Magnetic moments of Na2Mn3AsO8 (R-3m)

The starting structure is that of Li2V3SbO8 (R-3m), with V replaced by Mn, Li replaced by Na, and Sb replaced by As.

Method
VASP relaxed the atoms and the lattice in PBE+U, with PBE PAW potentials (O, Na_pv, Mn_pv, As), a 520 eV cutoff, Gaussian smearing of 0.05 eV, U = 3.9 eV on Mn d and 4×4×4 k-points along the computed cell's own vectors. r2SCAN was run once at that geometry, with no U, from the same starting spins. The spins are collinear and spin–orbit coupling is left out, so no moment has an orbital part. An atom's moment is the part within a sphere round it, so the atoms' moments needn't add up to the cell's. In a test, such moments on V to Ni lay typically 0.2 to 0.4 μB from measured ordered moments. In a test, a search of spin orders like the one below ended with antiparallel spins for three in four known antiferromagnets, and with parallel ones for seven in eight ferromagnets.

Computing times, on virtual CPUs of a shared Intel Xeon server
Method | k-points | Work | Runs | Total CPU time
PBE+U (VASP) | 4×4×4 | 1 cell of 28 atoms, relaxed | 6 | 1.9 h
r2SCAN (VASP) | 4×4×4 | 1 cell of 28 atoms, fixed geometry | 1 | 66 min
A total includes any relaxation, mostly from another method's geometry, and further runs for band edges, spin states, other properties or references, whose cells and meshes can differ.

A machine-learned potential finds that the relaxed structure, once disturbed, distorts and gains about 39 meV per atom or more. The PBE+U formation energy is against the pure elements, each relaxed by the same method but with no U on Mn. It includes the fitted corrections of Wang et al. (2021) that the Materials Project uses: −0.687 eV for each O and −1.668 eV for each Mn. In a test on known compounds, such values lay typically 0.05 eV per atom from measured enthalpies, and over 0.18 in one case of ten. It doesn't show whether the crystal is stable against other compounds.

Structure
The crystal is trigonal (R-3m). Its 28-atom cell in POSCAR format:
Na2Mn3AsO8
1.0
6.1779 0 0
3.0889 5.3502 0
3.0889 -1.7834 10.0744
O Na Mn As
16 4 6 2
Direct
0.2782 0.3609 0.0827
0.7218 0.1391 0.4173
0.2837 0.1493 0.8656
0.7013 0.1493 0.8656
0.2837 0.5669 0.8656
0.7163 0.9331 0.6344
0.2987 0.3507 0.6344
0.7163 0.3507 0.6344
0.2782 0.8609 0.5827
0.7218 0.6391 0.9173
0.2837 0.6493 0.3656
0.7013 0.6493 0.3656
0.2837 0.0669 0.3656
0.7163 0.4331 0.1344
0.2987 0.8507 0.1344
0.7163 0.8507 0.1344
0.1334 0.4333 0.2999
0.8666 0.0667 0.2001
0.1334 0.9333 0.7999
0.8666 0.5667 0.7001
0.5 0.5 0.5
0 0 0.5
0.5 0 0.5
0.5 0 0
0 0.5 0
0.5 0.5 0
0.5 0.25 0.75
0.5 0.75 0.25

Spin moments in μB, in the same order of atoms:
PBE+U: 0.16 −0.16 −0.02 −0.02 −0.02 0.02 0.02 0.02 −0.16 0.16 0.02 0.02 0.02 −0.02 −0.02 −0.02 0.00 0.00 0.00 0.00 3.92 3.92 3.92 −3.92 −3.92 −3.92 0.00 0.00
r2SCAN: 0.11 −0.11 −0.06 −0.06 −0.06 0.06 0.06 0.06 −0.11 0.11 0.06 0.06 0.06 −0.06 −0.06 −0.06 0.00 0.00 0.00 0.00 3.78 3.78 3.78 −3.78 −3.78 −3.78 0.00 0.00

Results
Net spin moment of the 28-atom cell: PBE+U gives 0.00 μB, r2SCAN gives 0.00 μB
Formation energy: PBE+U gives −1.928 eV/atom
Volume: PBE+U gives 11.89 Å³ per atom

In PBE+U the state given has antiparallel spins that cancel, and a gap at the computed k-points. Its spins started with sizes of 5 μB on Mn. The cell was doubled to hold this order. The crystal was first relaxed from a start with parallel spins, and two other patterns of signs were then tried at that geometry. The lower lay 7 meV per atom of Mn below the first state, so it was relaxed in its turn and is the one given. The first had parallel spins, with a net moment of 24.00 μB for this cell. So small a difference leaves the true order open. The relaxation kept the symmetry of the atoms and their starting spins. Any distortions of under 0.02 Å were then averaged out.